Computed properties of BaSrGa6Al2 (P4mm)

This crystal was derived from BaGa3Al (I4mm) by making a 1 + 1 superlattice of Ba and Sr (100) planes.

Structure relaxed by r2SCAN in the program VASP. Relaxed separately: PBEsol (GPAW) and the machine-learned potential MACE-MPA-0.

Computing times, on virtual CPUs of a shared Intel Xeon server
Method | k-points | One run
r2SCAN (VASP) | 7×7×3 | not given
r2SCAN (GPAW) | 7×7×3 | 2.6 min on 2 CPUs
PBEsol (GPAW) | 7×7×3 | 82 s on 2 CPUs
SCAN (VASP) | 7×7×3 | not given
mBEEF (VASP) | 7×7×3 | not given
MACE-MPA-0 | n/a | under 1 s on 1 CPU
One run is the wall time to compute the 10-atom cell from scratch, at fixed geometry with those k-points, plus any analysis of its bands, orbitals and charges, which differs between methods.

The density of states is a broadened average over interpolated bands, and can be 20% or more from the value at the Fermi level itself.

The crystal is tetragonal (P4mm). Its primitive cell in fractional coordinates:
a, b, c = 4.544, 4.544, 10.673 Å; α, β, γ = 90°, 90°, 90°
Al 0 0 0.6274
Al 0.5 0.5 0.1233
Ga 0 0 0.3806
Ga 0.5 0.5 0.884
Ga 0 0.5 0.2487
Ga 0.5 0 0.7551
Ga 0 0.5 0.7551
Ga 0.5 0 0.2487
Sr 0 0 0.9989
Ba 0.5 0.5 0.4994

Method | Formation energy (eV/atom) | Volume per atom (Å³) | Bulk modulus (GPa) | Density of states within 0.4 eV of E_F (states/eV per atom)
r2SCAN | −0.441 | 22.04 | n/a | 0.26
PBEsol | −0.397 | 21.82 | n/a | 0.28
MACE-MPA-0 | −0.389 | 22.72 | 46 | n/a

It has no band gap in r2SCAN.

At 0 K, MACE-MPA-0 finds no imaginary vibration in a supercell of 40 atoms.